Relaxed structures: CaGe4O9

In CaGe4O9, every Ca atom was replaced by Mg, Zn or Sr. Each began in the structure of CaGe4O9, and the atoms and the lattice relaxed within its symmetry.

CaGe4O9 (C2), relaxed in vdW-DF3-opt1 (Quantum ESPRESSO):
{"group": "C2", "cell": {"a": 7.19, "b": 11.068, "c": 4.735, "beta": 116.3}, "sites": [["Ca", "2a", 0, 0.9993, 0], ["Ge", "2a", 0, 0.6845, 0], ["Ge", "2b", 0, 0.5117, 0.5], ["Ge", "4c", 0.2256, 0.2856, 0.318], ["O", "2a", 0, 0.2266, 0], ["O", "4c", 0.1039, 0.8168, 0.8469], ["O", "4c", 0.1479, 0.5687, 0.8828], ["O", "4c", 0.2058, 0.4206, 0.4993], ["O", "4c", 0.2209, 0.6685, 0.4077]]}

CaGe4O9 (C2), relaxed in r2SCAN+rVV10 (our DFT code):
{"group": "C2", "cell": {"a": 7.18, "b": 11.073, "c": 4.708, "beta": 116.19}, "sites": [["Ca", "2a", 0, 0.9994, 0], ["Ge", "2a", 0, 0.6848, 0], ["Ge", "2b", 0, 0.5097, 0.5], ["Ge", "4c", 0.2253, 0.2847, 0.3179], ["O", "2a", 0, 0.2279, 0], ["O", "4c", 0.1044, 0.8155, 0.8463], ["O", "4c", 0.1452, 0.5699, 0.8776], ["O", "4c", 0.2027, 0.4198, 0.4935], ["O", "4c", 0.2222, 0.6705, 0.4036]]}

CaGe4O9 (C2), relaxed in HISS (our DFT code):
{"group": "C2", "cell": {"a": 7.191, "b": 11.082, "c": 4.687, "beta": 116.06}, "sites": [["Ca", "2a", 0, 0.9976, 0], ["Ge", "2a", 0, 0.6851, 0], ["Ge", "2b", 0, 0.5079, 0.5], ["Ge", "4c", 0.2247, 0.284, 0.3163], ["O", "2a", 0, 0.2294, 0], ["O", "4c", 0.106, 0.8141, 0.8467], ["O", "4c", 0.1414, 0.5714, 0.8706], ["O", "4c", 0.1978, 0.4184, 0.4871], ["O", "4c", 0.2198, 0.6734, 0.4002]]}

CaGe4O9 (C2), relaxed in BLYP+D3(BJ) (SIESTA):
{"group": "C2", "cell": {"a": 7.269, "b": 11.285, "c": 4.795, "beta": 116.29}, "sites": [["Ca", "2a", 0, 0.0005, 0], ["Ge", "2a", 0, 0.6849, 0], ["Ge", "2b", 0, 0.5089, 0.5], ["Ge", "4c", 0.2255, 0.2849, 0.3207], ["O", "2a", 0, 0.2241, 0], ["O", "4c", 0.1011, 0.8178, 0.8423], ["O", "4c", 0.1496, 0.5688, 0.8813], ["O", "4c", 0.2114, 0.4226, 0.4996], ["O", "4c", 0.2287, 0.668, 0.4053]]}

MgGe4O9 (C2), unstable to distortion according to a learned potential, relaxed in PBEsol (our DFT code):
{"group": "C2", "cell": {"a": 7.069, "b": 10.54, "c": 4.842, "beta": 116.42}, "sites": [["Ge", "2a", 0, 0.6825, 0], ["Ge", "2b", 0, 0.5287, 0.5], ["Ge", "4c", 0.223, 0.2907, 0.3033], ["Mg", "2a", 0, 0.9852, 0], ["O", "2a", 0, 0.2187, 0], ["O", "4c", 0.1114, 0.8253, 0.8692], ["O", "4c", 0.1604, 0.5633, 0.9059], ["O", "4c", 0.1924, 0.6643, 0.4271], ["O", "4c", 0.2056, 0.4201, 0.5125]]}

MgGe4O9 (C2), unstable to distortion according to a learned potential, relaxed in r2SCAN+rVV10 (our DFT code):
{"group": "C2", "cell": {"a": 7.035, "b": 10.5, "c": 4.815, "beta": 116.33}, "sites": [["Ge", "2a", 0, 0.6825, 0], ["Ge", "2b", 0, 0.5283, 0.5], ["Ge", "4c", 0.2221, 0.2905, 0.3027], ["Mg", "2a", 0, 0.9851, 0], ["O", "2a", 0, 0.2189, 0], ["O", "4c", 0.1128, 0.8247, 0.8704], ["O", "4c", 0.1594, 0.5633, 0.905], ["O", "4c", 0.192, 0.6653, 0.4263], ["O", "4c", 0.204, 0.4201, 0.5093]]}

MgGe4O9 (C2), unstable to distortion according to a learned potential, relaxed in HSE06 (our DFT code):
{"group": "C2", "cell": {"a": 7.072, "b": 10.552, "c": 4.817, "beta": 116.19}, "sites": [["Ge", "2a", 0, 0.6825, 0], ["Ge", "2b", 0, 0.5276, 0.5], ["Ge", "4c", 0.2222, 0.29, 0.3031], ["Mg", "2a", 0, 0.9806, 0], ["O", "2a", 0, 0.2214, 0], ["O", "4c", 0.1131, 0.8238, 0.87], ["O", "4c", 0.1573, 0.5648, 0.9008], ["O", "4c", 0.191, 0.6666, 0.4245], ["O", "4c", 0.202, 0.4201, 0.5052]]}

MgGe4O9 (C2), unstable to distortion according to a learned potential, relaxed in HISS (our DFT code):
{"group": "C2", "cell": {"a": 7.05, "b": 10.493, "c": 4.788, "beta": 116.2}, "sites": [["Ge", "2a", 0, 0.6825, 0], ["Ge", "2b", 0, 0.5266, 0.5], ["Ge", "4c", 0.2223, 0.2896, 0.3023], ["Mg", "2a", 0, 0.9812, 0], ["O", "2a", 0, 0.222, 0], ["O", "4c", 0.1138, 0.8233, 0.8707], ["O", "4c", 0.1562, 0.5652, 0.8992], ["O", "4c", 0.1895, 0.6674, 0.4238], ["O", "4c", 0.1998, 0.4197, 0.5016]]}

MgGe4O9 (C2), unstable to distortion according to a learned potential, relaxed in BLYP+D3(BJ) (SIESTA):
{"group": "C2", "cell": {"a": 7.108, "b": 10.751, "c": 4.905, "beta": 116.73}, "sites": [["Ge", "2a", 0, 0.6836, 0], ["Ge", "2b", 0, 0.5258, 0.5], ["Ge", "4c", 0.223, 0.291, 0.3082], ["Mg", "2a", 0, 0.9889, 0], ["O", "2a", 0, 0.2161, 0], ["O", "4c", 0.1086, 0.8267, 0.863], ["O", "4c", 0.1626, 0.5622, 0.9071], ["O", "4c", 0.2032, 0.6628, 0.426], ["O", "4c", 0.2142, 0.4215, 0.5226]]}

ZnGe4O9 (C2), unstable to distortion according to a learned potential, relaxed in PBEsol (our DFT code):
{"group": "C2", "cell": {"a": 7.102, "b": 10.379, "c": 4.868, "beta": 115.86}, "sites": [["Ge", "2a", 0, 0.684, 0], ["Ge", "2b", 0, 0.5294, 0.5], ["Ge", "4c", 0.2209, 0.2888, 0.2964], ["O", "2a", 0, 0.2116, 0], ["O", "4c", 0.1157, 0.8285, 0.8779], ["O", "4c", 0.1599, 0.5638, 0.9045], ["O", "4c", 0.1858, 0.6649, 0.4261], ["O", "4c", 0.1992, 0.418, 0.5036], ["Zn", "2a", 0, 0.9896, 0]]}

ZnGe4O9 (C2), unstable to distortion according to a learned potential, relaxed in r2SCAN+rVV10 (our DFT code):
{"group": "C2", "cell": {"a": 7.048, "b": 10.385, "c": 4.835, "beta": 115.96}, "sites": [["Ge", "2a", 0, 0.6833, 0], ["Ge", "2b", 0, 0.5291, 0.5], ["Ge", "4c", 0.2204, 0.2894, 0.298], ["O", "2a", 0, 0.2141, 0], ["O", "4c", 0.1159, 0.8268, 0.8767], ["O", "4c", 0.1596, 0.5634, 0.9048], ["O", "4c", 0.1868, 0.6656, 0.426], ["O", "4c", 0.1992, 0.4187, 0.5028], ["Zn", "2a", 0, 0.9883, 0]]}

ZnGe4O9 (C2), unstable to distortion according to a learned potential, relaxed in HSE06 (our DFT code):
{"group": "C2", "cell": {"a": 7.113, "b": 10.401, "c": 4.839, "beta": 115.6}, "sites": [["Ge", "2a", 0, 0.6836, 0], ["Ge", "2b", 0, 0.5286, 0.5], ["Ge", "4c", 0.2199, 0.288, 0.2959], ["O", "2a", 0, 0.2143, 0], ["O", "4c", 0.1174, 0.8263, 0.8787], ["O", "4c", 0.1568, 0.5654, 0.8996], ["O", "4c", 0.1845, 0.6671, 0.4243], ["O", "4c", 0.1948, 0.4183, 0.4944], ["Zn", "2a", 0, 0.9861, 0]]}

ZnGe4O9 (C2), unstable to distortion according to a learned potential, relaxed in HISS (our DFT code):
{"group": "C2", "cell": {"a": 7.083, "b": 10.347, "c": 4.809, "beta": 115.67}, "sites": [["Ge", "2a", 0, 0.6832, 0], ["Ge", "2b", 0, 0.5281, 0.5], ["Ge", "4c", 0.2201, 0.288, 0.2954], ["O", "2a", 0, 0.2154, 0], ["O", "4c", 0.1178, 0.8257, 0.8791], ["O", "4c", 0.1562, 0.5656, 0.8988], ["O", "4c", 0.1831, 0.6679, 0.4241], ["O", "4c", 0.1932, 0.4182, 0.4916], ["Zn", "2a", 0, 0.985, 0]]}

ZnGe4O9 (C2), unstable to distortion according to a learned potential, relaxed in BLYP+D3(BJ) (SIESTA):
{"group": "C2", "cell": {"a": 7.101, "b": 10.706, "c": 4.923, "beta": 116.47}, "sites": [["Ge", "2a", 0, 0.6845, 0], ["Ge", "2b", 0, 0.5266, 0.5], ["Ge", "4c", 0.2214, 0.2905, 0.3063], ["O", "2a", 0, 0.214, 0], ["O", "4c", 0.1106, 0.8275, 0.8665], ["O", "4c", 0.1627, 0.5618, 0.9073], ["O", "4c", 0.1999, 0.6628, 0.4257], ["O", "4c", 0.2111, 0.4206, 0.5187], ["Zn", "2a", 0, 0.9911, 0]]}

SrGe4O9 (C2), relaxed in PBEsol (our DFT code):
{"group": "C2", "cell": {"a": 7.298, "b": 11.383, "c": 4.687, "beta": 115.67}, "sites": [["Ge", "2a", 0, 0.6848, 0], ["Ge", "2b", 0, 0.5056, 0.5], ["Ge", "4c", 0.2255, 0.2836, 0.3214], ["O", "2a", 0, 0.2325, 0], ["O", "4c", 0.1018, 0.8117, 0.8397], ["O", "4c", 0.1387, 0.5713, 0.8698], ["O", "4c", 0.2007, 0.4191, 0.488], ["O", "4c", 0.228, 0.6723, 0.3984], ["Sr", "2a", 0, 0.004, 0]]}

SrGe4O9 (C2), relaxed in vdW-DF3-opt1 (Quantum ESPRESSO):
{"group": "C2", "cell": {"a": 7.284, "b": 11.394, "c": 4.674, "beta": 115.54}, "sites": [["Ge", "2a", 0, 0.6847, 0], ["Ge", "2b", 0, 0.5047, 0.5], ["Ge", "4c", 0.225, 0.2836, 0.3219], ["O", "2a", 0, 0.2323, 0], ["O", "4c", 0.1015, 0.8116, 0.839], ["O", "4c", 0.1383, 0.5711, 0.8691], ["O", "4c", 0.202, 0.4195, 0.4879], ["O", "4c", 0.2302, 0.6723, 0.3979], ["Sr", "2a", 0, 0.0047, 0]]}

SrGe4O9 (C2), relaxed in r2SCAN+rVV10 (our DFT code):
{"group": "C2", "cell": {"a": 7.269, "b": 11.38, "c": 4.653, "beta": 115.41}, "sites": [["Ge", "2a", 0, 0.6848, 0], ["Ge", "2b", 0, 0.5041, 0.5], ["Ge", "4c", 0.2245, 0.2832, 0.3214], ["O", "2a", 0, 0.2339, 0], ["O", "4c", 0.1024, 0.8103, 0.8393], ["O", "4c", 0.136, 0.5716, 0.866], ["O", "4c", 0.199, 0.4186, 0.4844], ["O", "4c", 0.2295, 0.6737, 0.3958], ["Sr", "2a", 0, 0.0048, 0]]}

SrGe4O9 (C2), relaxed in HSE06 (our DFT code):
{"group": "C2", "cell": {"a": 7.305, "b": 11.421, "c": 4.667, "beta": 115.38}, "sites": [["Ge", "2a", 0, 0.6851, 0], ["Ge", "2b", 0, 0.504, 0.5], ["Ge", "4c", 0.2239, 0.2832, 0.3197], ["O", "2a", 0, 0.2337, 0], ["O", "4c", 0.1043, 0.8099, 0.8408], ["O", "4c", 0.1345, 0.5721, 0.8634], ["O", "4c", 0.1962, 0.4178, 0.4816], ["O", "4c", 0.2267, 0.6754, 0.3949], ["Sr", "2a", 0, 0.0031, 0]]}

SrGe4O9 (C2), relaxed in HISS (our DFT code):
{"group": "C2", "cell": {"a": 7.274, "b": 11.359, "c": 4.642, "beta": 115.39}, "sites": [["Ge", "2a", 0, 0.6851, 0], ["Ge", "2b", 0, 0.5038, 0.5], ["Ge", "4c", 0.2238, 0.2832, 0.3191], ["O", "2a", 0, 0.2347, 0], ["O", "4c", 0.1048, 0.8093, 0.841], ["O", "4c", 0.1332, 0.5724, 0.8619], ["O", "4c", 0.1943, 0.4171, 0.4808], ["O", "4c", 0.2253, 0.676, 0.3947], ["Sr", "2a", 0, 0.0032, 0]]}

SrGe4O9 (C2), relaxed in BLYP+D3(BJ) (SIESTA):
{"group": "C2", "cell": {"a": 7.37, "b": 11.597, "c": 4.732, "beta": 115.39}, "sites": [["Ge", "2a", 0, 0.6848, 0], ["Ge", "2b", 0, 0.5034, 0.5], ["Ge", "4c", 0.2247, 0.2832, 0.3238], ["O", "2a", 0, 0.2298, 0], ["O", "4c", 0.0991, 0.8126, 0.8355], ["O", "4c", 0.1404, 0.5708, 0.8694], ["O", "4c", 0.2066, 0.4216, 0.4867], ["O", "4c", 0.2359, 0.6714, 0.3969], ["Sr", "2a", 0, 0.0054, 0]]}

SrGe4O9 (C2), held on the lattice of CaGe4O9, relaxed in r2SCAN (our DFT code):
{"group": "C2", "cell": {"a": 7.209, "b": 11.119, "c": 4.715, "beta": 116.14}, "sites": [["Ge", "2a", 0, 0.6841, 0], ["Ge", "2b", 0, 0.5062, 0.5], ["Ge", "4c", 0.2269, 0.2836, 0.3228], ["O", "2a", 0, 0.2351, 0], ["O", "4c", 0.101, 0.8113, 0.8377], ["O", "4c", 0.1381, 0.5704, 0.8704], ["O", "4c", 0.2016, 0.4195, 0.4891], ["O", "4c", 0.2297, 0.6709, 0.4001], ["Sr", "2a", 0, 0.0059, 0]]}

SrGe4O9 (C2), held on the lattice of CaGe4O9, relaxed in PBEsol (our DFT code):
{"group": "C2", "cell": {"a": 7.204, "b": 11.046, "c": 4.747, "beta": 116.28}, "sites": [["Ge", "2a", 0, 0.6838, 0], ["Ge", "2b", 0, 0.5099, 0.5], ["Ge", "4c", 0.2279, 0.2844, 0.3232], ["O", "2a", 0, 0.2342, 0], ["O", "4c", 0.0995, 0.813, 0.8378], ["O", "4c", 0.1421, 0.5693, 0.8777], ["O", "4c", 0.2039, 0.4201, 0.4959], ["O", "4c", 0.227, 0.6676, 0.4055], ["Sr", "2a", 0, 0.0057, 0]]}

SrGe4O9 (C2), held on the lattice of CaGe4O9, relaxed in r2SCAN+rVV10 (our DFT code):
{"group": "C2", "cell": {"a": 7.18, "b": 11.074, "c": 4.708, "beta": 116.19}, "sites": [["Ge", "2a", 0, 0.6839, 0], ["Ge", "2b", 0, 0.5065, 0.5], ["Ge", "4c", 0.2274, 0.2837, 0.3238], ["O", "2a", 0, 0.2354, 0], ["O", "4c", 0.0998, 0.8115, 0.8366], ["O", "4c", 0.1389, 0.5702, 0.8719], ["O", "4c", 0.2028, 0.4198, 0.4906], ["O", "4c", 0.2307, 0.67, 0.4009], ["Sr", "2a", 0, 0.0065, 0]]}

SrGe4O9 (C2), held on the lattice of CaGe4O9, relaxed in HSE06 (our DFT code):
{"group": "C2", "cell": {"a": 7.219, "b": 11.128, "c": 4.715, "beta": 116.08}, "sites": [["Ge", "2a", 0, 0.6843, 0], ["Ge", "2b", 0, 0.5064, 0.5], ["Ge", "4c", 0.2265, 0.2835, 0.3218], ["O", "2a", 0, 0.2347, 0], ["O", "4c", 0.1018, 0.8111, 0.8386], ["O", "4c", 0.1377, 0.5709, 0.869], ["O", "4c", 0.1997, 0.419, 0.4875], ["O", "4c", 0.2275, 0.6717, 0.3996], ["Sr", "2a", 0, 0.005, 0]]}

SrGe4O9 (C2), held on the lattice of CaGe4O9, relaxed in HISS (our DFT code):
{"group": "C2", "cell": {"a": 7.191, "b": 11.082, "c": 4.687, "beta": 116.06}, "sites": [["Ge", "2a", 0, 0.6843, 0], ["Ge", "2b", 0, 0.5057, 0.5], ["Ge", "4c", 0.2263, 0.2834, 0.3212], ["O", "2a", 0, 0.2356, 0], ["O", "4c", 0.1024, 0.8104, 0.8387], ["O", "4c", 0.1362, 0.5714, 0.8667], ["O", "4c", 0.198, 0.4182, 0.4859], ["O", "4c", 0.2264, 0.6726, 0.3988], ["Sr", "2a", 0, 0.0049, 0]]}

SrGe4O9 (C2), held on the lattice of CaGe4O9, relaxed in BLYP+D3(BJ) (SIESTA):
{"group": "C2", "cell": {"a": 7.268, "b": 11.286, "c": 4.795, "beta": 116.3}, "sites": [["Ge", "2a", 0, 0.6839, 0], ["Ge", "2b", 0, 0.5054, 0.5], ["Ge", "4c", 0.2278, 0.2835, 0.327], ["O", "2a", 0, 0.2317, 0], ["O", "4c", 0.0961, 0.8135, 0.8318], ["O", "4c", 0.1426, 0.5695, 0.8742], ["O", "4c", 0.2106, 0.4231, 0.492], ["O", "4c", 0.2379, 0.6679, 0.4015], ["Sr", "2a", 0, 0.0068, 0]]}
